Relaxed structures: Cu2HfP2

In Cu2HfP2, one P atom in 12 was replaced by O or Te. All runs used one cell of 30 atoms, in which the atoms and the lattice relaxed.

O substituting for P in Cu2HfP2 (P-3m1), 1 in 12, relaxed in PBEsol (VASP):
{"group": "P31m", "cell": {"a": 6.509, "c": 12.413}, "sites": [["Cu", "1a", 0, 0, 0.3093], ["Cu", "1a", 0, 0, 0.8583], ["Cu", "2b", "1/3", "2/3", 0.3179], ["Cu", "2b", "1/3", "2/3", 0.8326], ["Cu", "3c", 0, 0.3324, 0.1802], ["Cu", "3c", 0, 0.4354, 0.6998], ["Hf", "3c", 0, 0.6597, 0.0045], ["Hf", "3c", 0, 0.6936, 0.4946], ["O", "1a", 0, 0, 0.555], ["P", "1a", 0, 0, 0.1219], ["P", "2b", "1/3", "2/3", 0.1253], ["P", "2b", "1/3", "2/3", 0.609], ["P", "3c", 0, 0.3334, 0.8779], ["P", "3c", 0, 0.3378, 0.3716]]}

Te substituting for P in Cu2HfP2 (P-3m1), 1 in 12, relaxed in PBEsol (VASP):
{"group": "P31m", "cell": {"a": 6.57, "c": 12.321}, "sites": [["Cu", "1a", 0, 0, 0.3174], ["Cu", "1a", 0, 0, 0.8524], ["Cu", "2b", "1/3", "2/3", 0.3151], ["Cu", "2b", "1/3", "2/3", 0.8226], ["Cu", "3c", 0, 0.3324, 0.1765], ["Cu", "3c", 0, 0.3921, 0.6921], ["Hf", "3c", 0, 0.6463, 0.4884], ["Hf", "3c", 0, 0.6633, 0.0028], ["P", "1a", 0, 0, 0.1229], ["P", "2b", "1/3", "2/3", 0.1236], ["P", "2b", "1/3", "2/3", 0.6133], ["P", "3c", 0, 0.3286, 0.3695], ["P", "3c", 0, 0.3377, 0.8787], ["Te", "1a", 0, 0, 0.634]]}
